Relaxed structures: BiSb3Te6

Sheets with different numbers of layers were taken from layered BiSb3Te6, stacked as in the bulk. Each sheet stands free in vacuum, and its atoms and in-plane lattice relaxed.

BiSb3Te6 (Cm), relaxed in PBE+D3(BJ) (VASP):
{"group": "Cm", "cell": {"a": 15.367, "b": 4.263, "c": 9.57, "beta": 94.16}, "sites": [["Bi", "2a", 0.4791, 0.5, 0.2046], ["Sb", "2a", 0.0216, 0, 0.791], ["Sb", "2a", 0.2294, 0, 0.2007], ["Sb", "2a", 0.2691, 0.5, 0.7992], ["Te", "2a", 0.0753, 0.5, 0.3731], ["Te", "2a", 0.1363, 0.5, 0.9976], ["Te", "2a", 0.1725, 0, 0.6269], ["Te", "2a", 0.3253, 0.5, 0.3765], ["Te", "2a", 0.3621, 0, 0.0007], ["Te", "2a", 0.4293, 0, 0.6297]]}
